Relaxed structures: TiNb2TaC4

In TiNb2TaC4, one Ta atom in 4 was replaced by Zr or Mo. All runs used one cell of 32 atoms, in which the atoms and the lattice relaxed.

TiNb2TaC4 (P4/mmm), relaxed in r2SCAN (our DFT code):
{"group": "P4/mmm", "cell": {"a": 4.443, "c": 4.443}, "sites": [["C", "1a", 0, 0, 0], ["C", "1c", 0.5, 0.5, 0], ["C", "2e", 0, 0.5, 0.5], ["Nb", "2f", 0, 0.5, 0], ["Ta", "1d", 0.5, 0.5, 0.5], ["Ti", "1b", 0, 0, 0.5]]}

TiNb2TaC4 (P4/mmm), relaxed in GAM (VASP):
{"group": "P4/mmm", "cell": {"a": 4.413, "c": 4.412}, "sites": [["C", "1a", 0, 0, 0], ["C", "1c", 0.5, 0.5, 0], ["C", "2e", 0, 0.5, 0.5], ["Nb", "2f", 0, 0.5, 0], ["Ta", "1d", 0.5, 0.5, 0.5], ["Ti", "1b", 0, 0, 0.5]]}

TiNb2TaC4 (P4/mmm), relaxed in r2SCAN+SOC (our DFT code):
{"group": "P4/mmm", "cell": {"a": 4.443, "c": 4.443}, "sites": [["C", "1a", 0, 0, 0], ["C", "1c", 0.5, 0.5, 0], ["C", "2e", 0, 0.5, 0.5], ["Nb", "2f", 0, 0.5, 0], ["Ta", "1d", 0.5, 0.5, 0.5], ["Ti", "1b", 0, 0, 0.5]]}

Zr substituting for Ta in TiNb2TaC4 (P4/mmm), 1 in 4, relaxed in r2SCAN (our DFT code):
{"group": "I4/mmm", "cell": {"a": 8.923, "c": 8.907}, "sites": [["C", "4d", 0, 0.5, 0.25], ["C", "4e", 0, 0, 0.2454], ["C", "8f", 0.25, 0.25, 0.25], ["C", "8i", 0, 0.2496, 0], ["C", "8j", 0, 0.2549, 0.5], ["Nb", "16n", 0, 0.2512, 0.25], ["Ta", "2a", 0, 0, 0], ["Ta", "4c", 0, 0.5, 0], ["Ti", "8h", 0.2489, 0.2489, 0], ["Zr", "2b", 0, 0, 0.5]]}

Zr substituting for Ta in TiNb2TaC4 (P4/mmm), 1 in 4, relaxed in PBEsol (our DFT code):
{"group": "I4/mmm", "cell": {"a": 8.86, "c": 8.849}, "sites": [["C", "4d", 0, 0.5, 0.25], ["C", "4e", 0, 0, 0.2457], ["C", "8f", 0.25, 0.25, 0.25], ["C", "8i", 0, 0.2497, 0], ["C", "8j", 0, 0.2545, 0.5], ["Nb", "16n", 0, 0.2509, 0.2499], ["Ta", "2a", 0, 0, 0], ["Ta", "4c", 0, 0.5, 0], ["Ti", "8h", 0.2491, 0.2491, 0], ["Zr", "2b", 0, 0, 0.5]]}

Zr substituting for Ta in TiNb2TaC4 (P4/mmm), 1 in 4, relaxed in GAM (VASP):
{"group": "I4/mmm", "cell": {"a": 8.864, "c": 8.847}, "sites": [["C", "4d", 0, 0.5, 0.25], ["C", "4e", 0, 0, 0.2454], ["C", "8f", 0.25, 0.25, 0.25], ["C", "8i", 0, 0.2495, 0], ["C", "8j", 0, 0.2546, 0.5], ["Nb", "16n", 0, 0.252, 0.2497], ["Ta", "2a", 0, 0, 0], ["Ta", "4c", 0, 0.5, 0], ["Ti", "8h", 0.2488, 0.2488, 0], ["Zr", "2b", 0, 0, 0.5]]}

Zr substituting for Ta in TiNb2TaC4 (P4/mmm), 1 in 4, relaxed in r2SCAN+SOC (our DFT code):
{"group": "I4/mmm", "cell": {"a": 8.921, "c": 8.907}, "sites": [["C", "4d", 0, 0.5, 0.25], ["C", "4e", 0, 0, 0.2453], ["C", "8f", 0.25, 0.25, 0.25], ["C", "8i", 0, 0.2496, 0], ["C", "8j", 0, 0.255, 0.5], ["Nb", "16n", 0, 0.2512, 0.25], ["Ta", "2a", 0, 0, 0], ["Ta", "4c", 0, 0.5, 0], ["Ti", "8h", 0.2489, 0.2489, 0], ["Zr", "2b", 0, 0, 0.5]]}

Mo substituting for Ta in TiNb2TaC4 (P4/mmm), 1 in 4, relaxed in r2SCAN (our DFT code):
{"group": "I4/mmm", "cell": {"a": 8.87, "c": 8.877}, "sites": [["C", "4d", 0, 0.5, 0.25], ["C", "4e", 0, 0, 0.2484], ["C", "8f", 0.25, 0.25, 0.25], ["C", "8i", 0, 0.2495, 0], ["C", "8j", 0, 0.2518, 0.5], ["Mo", "2b", 0, 0, 0.5], ["Nb", "16n", 0, 0.2486, 0.2509], ["Ta", "2a", 0, 0, 0], ["Ta", "4c", 0, 0.5, 0], ["Ti", "8h", 0.2478, 0.2478, 0.5]]}

Mo substituting for Ta in TiNb2TaC4 (P4/mmm), 1 in 4, relaxed in PBEsol (our DFT code):
{"group": "I4/mmm", "cell": {"a": 8.81, "c": 8.817}, "sites": [["C", "4d", 0, 0.5, 0.25], ["C", "4e", 0, 0, 0.2494], ["C", "8f", 0.25, 0.25, 0.25], ["C", "8i", 0, 0.2496, 0], ["C", "8j", 0, 0.2508, 0.5], ["Mo", "2b", 0, 0, 0.5], ["Nb", "16n", 0, 0.2489, 0.2508], ["Ta", "2a", 0, 0, 0], ["Ta", "4c", 0, 0.5, 0], ["Ti", "8h", 0.2483, 0.2483, 0.5]]}

Mo substituting for Ta in TiNb2TaC4 (P4/mmm), 1 in 4, relaxed in GAM (VASP):
{"group": "I4/mmm", "cell": {"a": 8.809, "c": 8.814}, "sites": [["C", "4d", 0, 0.5, 0.25], ["C", "4e", 0, 0, 0.2489], ["C", "8f", 0.25, 0.25, 0.25], ["C", "8i", 0, 0.2495, 0], ["C", "8j", 0, 0.2513, 0.5], ["Mo", "2b", 0, 0, 0.5], ["Nb", "16n", 0, 0.2488, 0.2507], ["Ta", "2a", 0, 0, 0], ["Ta", "4c", 0, 0.5, 0], ["Ti", "8h", 0.2481, 0.2481, 0.5]]}

Mo substituting for Ta in TiNb2TaC4 (P4/mmm), 1 in 4, relaxed in r2SCAN+SOC (our DFT code):
{"group": "I4/mmm", "cell": {"a": 8.87, "c": 8.875}, "sites": [["C", "4d", 0, 0.5, 0.25], ["C", "4e", 0, 0, 0.2484], ["C", "8f", 0.25, 0.25, 0.25], ["C", "8i", 0, 0.2496, 0], ["C", "8j", 0, 0.2518, 0.5], ["Mo", "2b", 0, 0, 0.5], ["Nb", "16n", 0, 0.2486, 0.2509], ["Ta", "2a", 0, 0, 0], ["Ta", "4c", 0, 0.5, 0], ["Ti", "8h", 0.2478, 0.2478, 0.5]]}
